Relaxed structures: Ru3Ga

In Ru3Ga, every Ru atom was replaced by Fe, Os or Ir. Each began in the structure of Ru3Ga, and the atoms and the lattice relaxed within its symmetry.

Fe3Ga (P63/mmc), spin-polarized, relaxed in PBE (VASP):
{"group": "P6_3/mmc", "cell": {"a": 5.175, "c": 4.189}, "sites": [["Fe", "6h", 0.1596, 0.3193, 0.75], ["Ga", "2c", "1/3", "2/3", 0.25]]}

Os3Ga (P63/mmc), unstable to distortion according to a learned potential, relaxed in PBE (VASP):
{"group": "P6_3/mmc", "cell": {"a": 5.543, "c": 4.344}, "sites": [["Ga", "2c", "1/3", "2/3", 0.25], ["Os", "6h", 0.1698, 0.3396, 0.75]]}

Ir3Ga (P63/mmc), unstable to distortion according to a learned potential, relaxed in PBE (VASP):
{"group": "P6_3/mmc", "cell": {"a": 5.543, "c": 4.39}, "sites": [["Ga", "2c", "1/3", "2/3", 0.25], ["Ir", "6h", 0.1674, 0.3348, 0.75]]}

Fe3Ga (P63/mmc), held on the lattice of Ru3Ga, spin-polarized, relaxed in PBE (VASP):
{"group": "P6_3/mmc", "cell": {"a": 5.453, "c": 4.358}, "sites": [["Fe", "6h", 0.1548, 0.3096, 0.75], ["Ga", "2c", "1/3", "2/3", 0.25]]}
